Relaxed structures: ZrGeTe

In ZrGeTe, every Ge atom was replaced by Sn or Pb. Each began in the structure of ZrGeTe, and the atoms and the lattice relaxed within its symmetry.

ZrGeTe (P4/nmm), relaxed in PBEsol (VASP):
{"group": "P4/nmm", "origin": 2, "cell": {"a": 3.847, "c": 8.546}, "sites": [["Ge", "2a", 0.25, 0.75, 0], ["Te", "2c", 0.25, 0.25, 0.38], ["Zr", "2c", 0.25, 0.25, 0.7518]]}

ZrGeTe (P4/nmm), relaxed in MS0 (VASP):
{"group": "P4/nmm", "origin": 2, "cell": {"a": 3.869, "c": 8.533}, "sites": [["Ge", "2a", 0.25, 0.75, 0], ["Te", "2c", 0.25, 0.25, 0.3815], ["Zr", "2c", 0.25, 0.25, 0.7513]]}

ZrSnTe (P4/nmm), relaxed in PBEsol (VASP):
{"group": "P4/nmm", "origin": 2, "cell": {"a": 4.045, "c": 8.68}, "sites": [["Sn", "2a", 0.25, 0.75, 0], ["Te", "2c", 0.25, 0.25, 0.3816], ["Zr", "2c", 0.25, 0.25, 0.7355]]}

ZrSnTe (P4/nmm), relaxed in MS0 (VASP):
{"group": "P4/nmm", "origin": 2, "cell": {"a": 4.061, "c": 8.722}, "sites": [["Sn", "2a", 0.25, 0.75, 0], ["Te", "2c", 0.25, 0.25, 0.3821], ["Zr", "2c", 0.25, 0.25, 0.7363]]}

ZrPbTe (P4/nmm), relaxed in MS0 (VASP):
{"group": "P4/nmm", "origin": 2, "cell": {"a": 4.168, "c": 8.75}, "sites": [["Pb", "2a", 0.25, 0.75, 0], ["Te", "2c", 0.25, 0.25, 0.3821], ["Zr", "2c", 0.25, 0.25, 0.7302]]}

ZrPbTe (P4/nmm), held on the lattice of ZrGeTe, relaxed in PBEsol (VASP):
{"group": "P4/nmm", "origin": 2, "cell": {"a": 3.846, "c": 8.543}, "sites": [["Pb", "2a", 0.25, 0.75, 0], ["Te", "2c", 0.25, 0.25, 0.3853], ["Zr", "2c", 0.25, 0.25, 0.7301]]}

ZrPbTe (P4/nmm), held on the lattice of ZrGeTe, relaxed in MS0 (VASP):
{"group": "P4/nmm", "origin": 2, "cell": {"a": 3.868, "c": 8.528}, "sites": [["Pb", "2a", 0.25, 0.75, 0], ["Te", "2c", 0.25, 0.25, 0.3859], ["Zr", "2c", 0.25, 0.25, 0.7306]]}
